Er2Fe2RhSn5 (Ibam)

The starting structure is that of La2Rh3Sn5 (Ibam), with La replaced by Er, and the Rh on one of its sites replaced by Fe.

VASP relaxed the atoms and the lattice in PBE, with PBE PAW potentials (Fe_pv, Rh_pv, Sn_d, Er_3), a 520 eV cutoff, Gaussian smearing of 0.1 eV and 5×5×5 k-points along the computed cell's own vectors. The spins are collinear and spin–orbit coupling is left out, so no moment has an orbital part. An atom's moment is the part within a sphere round it, so the atoms' moments needn't add up to the cell's. In a test, such moments on V to Ni lay typically 0.2 to 0.4 μB from measured ordered moments. In a test, a search of spin orders like the one below ended with antiparallel spins for three in four known antiferromagnets, and with parallel ones for seven in eight ferromagnets.

Computing times, on virtual CPUs of a shared Intel Xeon server
Method | k-points | Work | Runs | Total CPU time
PBE (VASP) | 5×5×5 | 1 cell of 20 atoms, relaxed | 6 | 14 h
A total includes any relaxation, mostly from another method's geometry, and further runs for band edges, spin states, other properties or references, whose cells and meshes can differ.

The 4f electrons of Er are frozen in the core, as in Er³⁺, so no computed moment includes theirs. By Hund's rules the free ion has 9 μB, from spin and orbit together, and a crystal's field can lower that. The PBE formation energy is against the pure elements, each relaxed by the same method, and has no fitted corrections. In a test on known compounds, such values lay typically 0.05 eV per atom from measured enthalpies, and over 0.18 in one case of ten. It doesn't show whether the crystal is stable against other compounds.

The crystal is orthorhombic (Ibam). Its 20-atom cell in POSCAR format:
Er2Fe2RhSn5
1.0
-5.0987 6.6075 3.0924
5.0987 -6.6075 3.0924
5.0987 6.6075 -3.0924
Fe Rh Sn Er
4 2 10 4
Direct
0.6491 0.5782 0.2274
0.8509 0.0782 0.9291
0.1491 0.9218 0.0709
0.3509 0.4218 0.7726
0.75 0.25 0.5
0.25 0.75 0.5
0.4231 0.1958 0.619
0.9231 0.3042 0.2273
0.5769 0.8042 0.381
0.0769 0.6958 0.7727
0.75 0.75 0
0.25 0.25 0
0.4583 0.75 0.7083
0.0417 0.75 0.2917
0.5417 0.25 0.2917
0.9583 0.25 0.7083
0.6593 0.2744 0.9337
0.3407 0.7256 0.0663
0.8407 0.7744 0.6151
0.1593 0.2256 0.3849

Spin moments in μB, without the 4f electrons of Er, in the same order of atoms:
PBE: 1.48 1.48 1.48 1.48 0.10 0.10 −0.03 −0.03 −0.03 −0.03 −0.05 −0.05 −0.02 −0.02 −0.02 −0.02 −0.08 −0.08 −0.08 −0.08

Property | Method and value
Net spin moment of the 20-atom cell, without the 4f electrons of Er | PBE gives 5.36 μB
Formation energy | PBE gives −0.315 eV/atom
Volume | PBE gives 20.84 Å³ per atom

In PBE the state given has parallel spins, and no gap or one of under 0.1 eV. Its spins started with sizes of 3 μB on Fe. The crystal was first relaxed from a start with parallel spins, and two other patterns of signs were then tried at that geometry. The first state is the one given. The nearest other had antiparallel spins that cancel, and lay 3 meV per atom of Fe above it. So small a difference leaves the true order open. The relaxation kept the symmetry of the atoms and their starting spins. Any distortions of under 0.02 Å were then averaged out.